Relaxed structures: MoS2

In MoS2, one Mo atom in 8 was replaced by Si, Y or Ir. All runs used one cell of 24 atoms, in which the atoms and the lattice relaxed.

MoS2 (P63/mmc), relaxed in rVV10 (our DFT code):
{"group": "P6_3/mmc", "cell": {"a": 3.215, "c": 12.422}, "sites": [["Mo", "2d", "1/3", "2/3", 0.75], ["S", "4f", "1/3", "2/3", 0.1231]]}

Si substituting for Mo in MoS2 (P63/mmc), 1 in 8, relaxed in rVV10 (our DFT code):
{"group": "P-6m2", "cell": {"a": 6.491, "c": 12.276}, "sites": [["Mo", "1f", "2/3", "1/3", 0.5], ["Mo", "3j", 0.5018, 0.0036, 0], ["Mo", "3k", 0.1667, 0.3333, 0.5], ["S", "2g", 0, 0, 0.3727], ["S", "2i", "2/3", "1/3", 0.1283], ["S", "6n", 0.0001, 0.5, 0.3724], ["S", "6n", 0.1629, 0.3259, 0.1231], ["Si", "1a", 0, 0, 0]]}

Si substituting for Mo in MoS2 (P63/mmc), 1 in 8, relaxed in r2SCAN+D3(BJ) (our DFT code):
{"group": "P-6m2", "cell": {"a": 6.392, "c": 12.2}, "sites": [["Mo", "1f", "2/3", "1/3", 0.5], ["Mo", "3j", 0.5022, 0.0044, 0], ["Mo", "3k", 0.1667, 0.3333, 0.5], ["S", "2g", 0, 0, 0.3737], ["S", "2i", "2/3", "1/3", 0.1275], ["S", "6n", 0.0001, 0.5, 0.3734], ["S", "6n", 0.1624, 0.3247, 0.1219], ["Si", "1a", 0, 0, 0]]}

Si substituting for Mo in MoS2 (P63/mmc), 1 in 8, relaxed in HSE06+D3(BJ) (VASP):
{"group": "P-6m2", "cell": {"a": 6.271, "c": 11.747}, "sites": [["Mo", "1f", "2/3", "1/3", 0.5], ["Mo", "3j", 0.5032, 0.0064, 0], ["Mo", "3k", 0.1666, 0.3333, 0.5], ["S", "2g", 0, 0, 0.3692], ["S", "2i", "2/3", "1/3", 0.1327], ["S", "6n", 0.0003, 0.5002, 0.3689], ["S", "6n", 0.1622, 0.3244, 0.1259], ["Si", "1a", 0, 0, 0]]}

Y substituting for Mo in MoS2 (P63/mmc), 1 in 8, spin-polarized, relaxed in rVV10 (our DFT code):
{"group": "P-6m2", "cell": {"a": 6.599, "c": 12.288}, "sites": [["Mo", "1f", "2/3", "1/3", 0.5], ["Mo", "3j", 0.0128, 0.5064, 0], ["Mo", "3k", 0.1667, 0.3334, 0.5], ["S", "2g", 0, 0, 0.374], ["S", "2i", "2/3", "1/3", 0.1223], ["S", "6n", 0.1784, 0.3568, 0.1332], ["S", "6n", 0.5, 0.0001, 0.374], ["Y", "1a", 0, 0, 0]]}

Ir substituting for Mo in MoS2 (P63/mmc), 1 in 8, relaxed in rVV10 (our DFT code):
24
Lattice="6.3903 -0.0002 0 -3.1953 5.6534 0 0 0 12.3903" pbc="T T T"
S -0.009 3.873 1.43
S 3.186 3.664 1.531
S 1.532 0.901 1.56
S 4.841 0.901 1.56
Mo 3.186 1.812 3.095
Ir -0.01 2.208 3.095
Mo -1.592 4.623 3.095
Mo 1.573 4.622 3.095
S 1.532 0.901 4.631
S 4.841 0.901 4.63
S 3.186 3.664 4.659
S -0.009 3.873 4.761
S -0.009 1.896 7.72
S 3.186 1.891 7.715
S -1.609 4.722 7.719
S 1.591 4.722 7.719
Mo 1.59 0.946 9.29
Mo 4.783 0.946 9.29
Mo -0.009 3.775 9.29
Mo 3.186 3.769 9.29
S -0.009 1.896 10.861
S 3.186 1.891 10.866
S -1.609 4.722 10.862
S 1.591 4.722 10.862

Ir substituting for Mo in MoS2 (P63/mmc), 1 in 8, relaxed in r2SCAN+D3(BJ) (our DFT code):
{"group": "Amm2", "cell": {"a": 12.31, "b": 6.296, "c": 11.136}, "sites": [["Ir", "2a", 0, 0, 0.1968], ["Mo", "2a", 0, 0, 0.6615], ["Mo", "2b", 0.5, 0, 0.3352], ["Mo", "2b", 0.5, 0, 0.8347], ["Mo", "4d", 0, 0.2483, 0.4103], ["Mo", "4e", 0.5, 0.2499, 0.5851], ["S", "4c", 0.1253, 0, 0.8252], ["S", "4c", 0.1329, 0, 0.3436], ["S", "4c", 0.3739, 0, 0.6686], ["S", "4c", 0.3742, 0, 0.1691], ["S", "8f", 0.1227, 0.24, 0.0814], ["S", "8f", 0.3741, 0.2496, 0.919]]}

Ir substituting for Mo in MoS2 (P63/mmc), 1 in 8, relaxed in HSE06+D3(BJ) (our DFT code):
24
Lattice="6.1679 0 0 -3.0839 5.4798 0 0 0 11.8732" pbc="T T T"
S -0.008 3.754 1.337
S 3.076 3.54 1.427
S 1.469 0.874 1.455
S 4.681 0.873 1.455
Mo 3.075 1.746 2.966
Ir -0.009 2.14 2.966
Mo -1.549 4.484 2.966
Mo 1.534 4.484 2.966
S 1.469 0.874 4.477
S 4.681 0.873 4.478
S 3.076 3.54 4.505
S -0.008 3.754 4.595
S -0.009 1.842 7.359
S 3.075 1.832 7.353
S -1.555 4.581 7.357
S 1.538 4.581 7.357
Mo 1.533 0.918 8.903
Mo 4.617 0.918 8.903
Mo -0.009 3.662 8.903
Mo 3.075 3.652 8.903
S -0.009 1.842 10.447
S -1.555 4.581 10.449
S 1.538 4.581 10.449
S 3.075 1.832 10.453
